Crystal record: CoMo2 (Fmmm)

CoMo2 was built from WMo2 (Fmmm; itself made from Mo by substitution) by replacing W by Co.

Method
Structure relaxed by PBEsol in the program VASP. Also run on that structure: LAK (VASP). Relaxed separately: the machine-learned potential MACE-MPA-0.

Computing times, on virtual CPUs of a shared server
Method | k-points | One run
PBEsol (VASP) | 14×14×14 | 2.2 min on 1 CPU
LAK (VASP) | 14×14×14 | 4.9 min on 4 CPUs
MACE-MPA-0 | n/a | under 1 s on 1 CPU
One run is the wall time to compute the 3-atom cell from scratch, at fixed geometry with those k-points, plus any analysis of its bands, orbitals and charges, which differs between methods.

The cell's proportions changed by 29% as it relaxed. The density of states is a broadened average over interpolated bands, and can be 20% or more from the value at the Fermi level itself. The properties listed below are for a state with no moment on Co. The Fermi velocity is from interpolated bands, which at times puts it 10 to 20% too low.

Structure
The crystal is orthorhombic (Fmmm). Its primitive cell in POSCAR format:
CoMo2
1.0
1.7638 1.9412 0
-1.7638 1.9412 0
1.7638 0 5.9071
Mo Co
2 1
Direct
0.3466 0.6534 0.3068
0.6534 0.3466 0.6932
0 0 0

Stability
At 0 K, PBEsol finds no imaginary vibration at the zone centre. In PBEsol it is unstable against its elements.

Properties
Property | PBEsol | MACE-MPA-0 | LAK
Formation energy (eV/atom) | 0.043 | 0.082 | n/a
Volume per atom (Å³) | 13.48 | 13.93 | n/a
Bulk modulus (GPa) | 278 | 241 | n/a
Density of states at E_F (states/eV per atom) | 0.58 | n/a | 0.49
Shear modulus (GPa) | 85 | 60 | n/a
Debye temperature from elasticity (K) | 405 | 343 | n/a
Highest phonon at Γ (cm⁻¹) | 265 | 201 | n/a
Mean Fermi velocity (10⁵ m/s) | 4.9 | n/a | 5.4

It has no band gap in PBEsol, and the states at the Fermi level are mainly Co d and Mo d. The force field EAM has no result, as it relaxes the crystal to another structure.